Relaxed structures: CdZnSeTe

In CdZnSeTe, one Zn atom in 8 (next to 1 Se and 3 Te) was replaced by V or Ga. All runs used one cell of 32 atoms, in which the atoms and the lattice relaxed.

CdZnSeTe (P3m1), relaxed in PBE (GPAW):
{"group": "P3m1", "cell": {"a": 4.353, "c": 14.378}, "sites": [["Cd", "1b", "1/3", "2/3", 0.4969], ["Cd", "1c", "2/3", "1/3", 0.2476], ["Se", "1b", "1/3", "2/3", 0.312], ["Se", "1b", "1/3", "2/3", 0.8133], ["Te", "1c", "2/3", "1/3", 0.0498], ["Te", "1c", "2/3", "1/3", 0.5793], ["Zn", "1b", "1/3", "2/3", 0.9865], ["Zn", "1c", "2/3", "1/3", 0.7647]]}

V substituting for Zn (next to 1 Se and 3 Te) in CdZnSeTe (P3m1), 1 in 8, spin-polarized, relaxed in PBE (GPAW):
{"group": "P3m1", "cell": {"a": 8.743, "c": 14.359}, "sites": [["Cd", "1a", 0, 0, 0.5036], ["Cd", "1c", "2/3", "1/3", 0.7515], ["Cd", "3d", 0.0006, 0.5003, 0.5025], ["Cd", "3d", 0.1672, 0.3344, 0.7513], ["Se", "1a", 0, 0, 0.1838], ["Se", "1a", 0, 0, 0.6891], ["Se", "3d", 0.5001, 0.0002, 0.6882], ["Se", "3d", 0.5002, 0.0004, 0.1878], ["Te", "1c", "2/3", "1/3", 0.4218], ["Te", "1c", "2/3", "1/3", 0.9502], ["Te", "3d", 0.1663, 0.3327, 0.4209], ["Te", "3d", 0.1688, 0.3376, 0.9509], ["V", "1a", 0, 0, 0.0091], ["Zn", "1c", "2/3", "1/3", 0.2361], ["Zn", "3d", 0.1668, 0.3336, 0.2348], ["Zn", "3d", 0.5012, 0.0024, 0.0151]]}

Ga substituting for Zn (next to 1 Se and 3 Te) in CdZnSeTe (P3m1), 1 in 8, relaxed in PBE (GPAW):
{"group": "P3m1", "cell": {"a": 8.76, "c": 14.407}, "sites": [["Cd", "1a", 0, 0, 0.5031], ["Cd", "1c", "2/3", "1/3", 0.75], ["Cd", "3d", 0.0003, 0.5001, 0.5024], ["Cd", "3d", 0.1671, 0.3342, 0.7479], ["Ga", "1a", 0, 0, 0.0125], ["Se", "1a", 0, 0, 0.1875], ["Se", "1a", 0, 0, 0.6886], ["Se", "3d", 0.5002, 0.0004, 0.1885], ["Se", "3d", 0.5003, 0.0007, 0.6879], ["Te", "1c", "2/3", "1/3", 0.4217], ["Te", "1c", "2/3", "1/3", 0.9501], ["Te", "3d", 0.1664, 0.3327, 0.421], ["Te", "3d", 0.1698, 0.3396, 0.9497], ["Zn", "1c", "2/3", "1/3", 0.2364], ["Zn", "3d", 0.1689, 0.3377, 0.2353], ["Zn", "3d", 0.5024, 0.0047, 0.0173]]}
